Computed properties of CsRbK2Ca4Bi4 (I4mm)

CsRbK2Ca4Bi4 was derived from RbKCa2Sb2 (P4mm) by replacing 50% of the Rb by Cs in an ordered pattern, then replacing Sb by Bi.

We optimised the atoms and lattice with plane-wave HSE06 in VASP, keeping the symmetry. For comparison we relaxed it with r2SCAN (VASP) and the machine-learned potential SevenNet-l3i5.

Computing times, on virtual CPUs of a shared Intel Xeon server
Method | k-points | One run
HSE06 (VASP) | 2×2×2 | 7.6 min on 12 CPUs
r2SCAN (VASP) | 4×4×4 | 3 min on 6 CPUs
mBJ (VASP) | 4×4×4 | 13 min on 6 CPUs
TASK (VASP) | 4×4×4 | 19 min on 4 CPUs
SCAN0 (VASP) | 2×2×2 | 2.5 min on 12 CPUs
SevenNet-l3i5 | n/a | under 1 s on 1 CPU
One run is the wall time to compute the 12-atom cell from scratch, at fixed geometry with those k-points, plus any analysis of its bands, orbitals and charges, which differs between methods. Semilocal runs correct the energies, forces and stresses of HSE06 (VASP) for a coarse k-mesh, and a single run's time leaves them out.

Spin-orbit coupling is left out of the properties listed below, though the crystal holds Bi. The HSE06 k-mesh is coarse, which can put its gap about 0.05 eV off.

The crystal is tetragonal (I4mm). Its primitive cell in extended XYZ format, in Å:
12
Lattice="-5.4553 5.4553 0 -5.4553 -5.4553 0 5.4553 0 8.6702" pbc="T T T"
K -2.728 -2.728 2.359
K -2.728 2.728 2.359
Ca 2.733 0 5.496
Ca -2.733 0 5.496
Ca 0 2.733 5.496
Ca 0 -2.733 5.496
Cs 0 0 0.015
Rb 0 0 8.636
Bi 0 0 3.795
Bi -5.455 0 3.723
Bi -2.728 -2.728 7.249
Bi -2.728 2.728 7.249

Property | Method and value
Band gap (eV) | HSE06 gives 1.38, r2SCAN gives 1.36
Formation energy (eV/atom) | HSE06 gives −0.811, r2SCAN gives −0.886, SevenNet-l3i5 gives −0.702
Volume per atom (Å³) | HSE06 gives 43.00, r2SCAN gives 42.82, SevenNet-l3i5 gives 43.22
Bulk modulus (GPa) | SevenNet-l3i5 gives 15

In HSE06 the gap is indirect. TASK in the program VASP disagrees on the band gap, giving 2.78 eV. SCAN0 typically makes a semiconductor's gap 0.7 eV too wide. The hybrid SCAN0 in the program VASP disagrees on the band gap, giving 2.14 eV.

At 0 K, SevenNet-l3i5 finds no imaginary vibration in a supercell of 48 atoms.